Relaxed structures: PbZnTe2

Sheets with different numbers of (0001) layers were taken from layered PbZnTe2, stacked as in the bulk. Indices refer to the conventional cell of the ordered crystal (P63mc). Each sheet stands free in vacuum, and its atoms and in-plane lattice relaxed.

PbZnTe2 (P63mc), relaxed in PBE+D3(BJ) (Quantum ESPRESSO):
{"group": "P6_3mc", "cell": {"a": 4.332, "c": 16.724}, "sites": [["Pb", "2b", "1/3", "2/3", 0.3213], ["Te", "2b", "1/3", "2/3", 0.6096], ["Te", "2b", "1/3", "2/3", 0.9197], ["Zn", "2b", "1/3", "2/3", 0.1494]]}

A sheet of PbZnTe2 (P63mc), 1 layer, relaxed in PBE+D3(BJ) (Quantum ESPRESSO):
4
Lattice="4.3273 0 0 -2.1636 3.7475 0 0 0 18.1883" pbc="T T F"
Te 0 2.498 6.482
Zn 2.164 1.249 7.142
Pb 2.164 1.249 10.046
Te 0 2.498 11.703

A sheet of PbZnTe2 (P63mc), 2 layers, relaxed in PBE+D3(BJ) (Quantum ESPRESSO):
8
Lattice="4.3253 0 0 -2.1627 3.7458 0 0 0 26.5784" pbc="T T F"
Te 0 2.497 6.475
Zn 2.163 1.249 7.14
Pb 2.163 1.249 10.038
Te 0 2.497 11.693
Te 2.163 1.249 14.886
Zn 0 2.497 15.547
Pb 0 2.497 18.437
Te 2.163 1.249 20.091

A sheet of PbZnTe2 (P63mc), 3 layers, relaxed in PBE+D3(BJ) (Quantum ESPRESSO):
12
Lattice="4.323 0 0 -2.1615 3.7438 0 0 0 34.9685" pbc="T T F"
Te 0 2.496 6.478
Zn 2.162 1.248 7.147
Pb 2.162 1.248 10.04
Te 0 2.496 11.696
Te 2.162 1.248 14.887
Zn 0 2.496 15.555
Pb 0 2.496 18.433
Te 2.162 1.248 20.084
Te 0 2.496 23.265
Zn 2.162 1.248 23.93
Pb 2.162 1.248 26.815
Te 0 2.496 28.47
